Relaxed structures: SrAg6F8

In SrAg6F8, one F atom in 16 (7-fold site) was replaced by H, S or Br. All runs used one cell of 30 atoms, in which the atoms and the lattice relaxed.

SrAg6F8 (R-3), relaxed in LDA (SIESTA):
{"group": "R-3", "cell": {"a": 9.024, "c": 9.249}, "sites": [["Ag", "18f", 0.0044, 0.7923, 0.3861], ["F", "6c", 0, 0, 0.2634], ["F", "18f", 0.0325, 0.2649, 0.1033], ["Sr", "3a", 0, 0, 0]]}

H substituting for F (7-fold site) in SrAg6F8 (R-3), 1 in 16, relaxed in PBEsol (our DFT code):
{"group": "R3", "cell": {"a": 8.993, "c": 19.043}, "sites": [["Ag", "9b", 0.0074, 0.2031, 0.6883], ["Ag", "9b", 0.012, 0.7775, 0.3034], ["Ag", "9b", 0.1039, 0.422, 0.8675], ["Ag", "9b", 0.1602, 0.6768, 0.4769], ["F", "3a", 0, 0, 0.1581], ["F", "3a", 0, 0, 0.3532], ["F", "3a", 0, 0, 0.6155], ["F", "9b", 0.0232, 0.2317, 0.9549], ["F", "9b", 0.027, 0.2674, 0.4415], ["F", "9b", 0.0867, 0.6968, 0.7297], ["F", "9b", 0.0876, 0.6921, 0.2066], ["H", "3a", 0, 0, 0.8516], ["Sr", "3a", 0, 0, 0.0295], ["Sr", "3a", 0, 0, 0.4859]]}

H substituting for F (7-fold site) in SrAg6F8 (R-3), 1 in 16, relaxed in LDA (SIESTA):
{"group": "R3", "cell": {"a": 8.892, "c": 18.374}, "sites": [["Ag", "9b", 0.0082, 0.7674, 0.3066], ["Ag", "9b", 0.0173, 0.2075, 0.6846], ["Ag", "9b", 0.0976, 0.4183, 0.865], ["Ag", "9b", 0.1651, 0.686, 0.4813], ["F", "3a", 0, 0, 0.1653], ["F", "3a", 0, 0, 0.3469], ["F", "3a", 0, 0, 0.6125], ["F", "9b", 0.0216, 0.2226, 0.953], ["F", "9b", 0.0255, 0.2649, 0.4346], ["F", "9b", 0.0901, 0.6961, 0.7359], ["F", "9b", 0.0968, 0.6949, 0.2065], ["H", "3a", 0, 0, 0.858], ["Sr", "3a", 0, 0, 0.0337], ["Sr", "3a", 0, 0, 0.4812]]}

S substituting for F (7-fold site) in SrAg6F8 (R-3), 1 in 16, spin-polarized, relaxed in PBEsol (our DFT code):
{"group": "R3", "cell": {"a": 9.256, "c": 18.907}, "sites": [["Ag", "9b", 0.0013, 0.7935, 0.3003], ["Ag", "9b", 0.0179, 0.7894, 0.7957], ["Ag", "9b", 0.1072, 0.4303, 0.8614], ["Ag", "9b", 0.1312, 0.4462, 0.3598], ["F", "3a", 0, 0, 0.1496], ["F", "3a", 0, 0, 0.3621], ["F", "3a", 0, 0, 0.6319], ["F", "9b", 0.0138, 0.7577, 0.0572], ["F", "9b", 0.0163, 0.2527, 0.9573], ["F", "9b", 0.0427, 0.2616, 0.451], ["F", "9b", 0.0999, 0.7093, 0.2139], ["S", "3a", 0, 0, 0.8515], ["Sr", "3a", 0, 0, 0.0158], ["Sr", "3a", 0, 0, 0.4995]]}

S substituting for F (7-fold site) in SrAg6F8 (R-3), 1 in 16, spin-polarized, relaxed in LDA (SIESTA) (doubtful: it relaxed to a cell whose proportions differ from the given one's by over 8%):
{"group": "R3", "cell": {"a": 9.344, "c": 17.398}, "sites": [["Ag", "9b", 0.0054, 0.2382, 0.187], ["Ag", "9b", 0.0211, 0.7759, 0.7965], ["Ag", "9b", 0.1259, 0.6844, 0.9704], ["Ag", "9b", 0.1281, 0.4452, 0.354], ["F", "3a", 0, 0, 0.1618], ["F", "3a", 0, 0, 0.3553], ["F", "3a", 0, 0, 0.6345], ["F", "9b", 0.0089, 0.2394, 0.9509], ["F", "9b", 0.0579, 0.7997, 0.0727], ["F", "9b", 0.0609, 0.2611, 0.4477], ["F", "9b", 0.1118, 0.7069, 0.2205], ["S", "3a", 0, 0, 0.8376], ["Sr", "3a", 0, 0, 0.0147], ["Sr", "3a", 0, 0, 0.4971]]}

Br substituting for F (7-fold site) in SrAg6F8 (R-3), 1 in 16, relaxed in PBEsol (our DFT code):
{"group": "R3", "cell": {"a": 9.167, "c": 19.652}, "sites": [["Ag", "9b", 0.0078, 0.8026, 0.2991], ["Ag", "9b", 0.0132, 0.7774, 0.7948], ["Ag", "9b", 0.1124, 0.4314, 0.8636], ["Ag", "9b", 0.1284, 0.4479, 0.3612], ["Br", "3a", 0, 0, 0.8603], ["F", "3a", 0, 0, 0.1449], ["F", "3a", 0, 0, 0.3654], ["F", "3a", 0, 0, 0.6338], ["F", "9b", 0.0268, 0.2593, 0.9585], ["F", "9b", 0.0372, 0.2654, 0.4519], ["F", "9b", 0.0806, 0.6693, 0.7145], ["F", "9b", 0.1025, 0.7104, 0.2149], ["Sr", "3a", 0, 0, 0.019], ["Sr", "3a", 0, 0, 0.5013]]}

Br substituting for F (7-fold site) in SrAg6F8 (R-3), 1 in 16, relaxed in LDA (SIESTA):
{"group": "R3", "cell": {"a": 8.905, "c": 19.726}, "sites": [["Ag", "9b", 0.0058, 0.7727, 0.7974], ["Ag", "9b", 0.0092, 0.8034, 0.3006], ["Ag", "9b", 0.1103, 0.4288, 0.864], ["Ag", "9b", 0.1325, 0.46, 0.3599], ["Br", "3a", 0, 0, 0.8675], ["F", "3a", 0, 0, 0.1451], ["F", "3a", 0, 0, 0.3689], ["F", "3a", 0, 0, 0.6259], ["F", "9b", 0.0298, 0.2666, 0.4477], ["F", "9b", 0.0307, 0.2612, 0.9598], ["F", "9b", 0.0801, 0.6784, 0.7132], ["F", "9b", 0.1022, 0.7078, 0.2151], ["Sr", "3a", 0, 0, 0.0219], ["Sr", "3a", 0, 0, 0.4978]]}
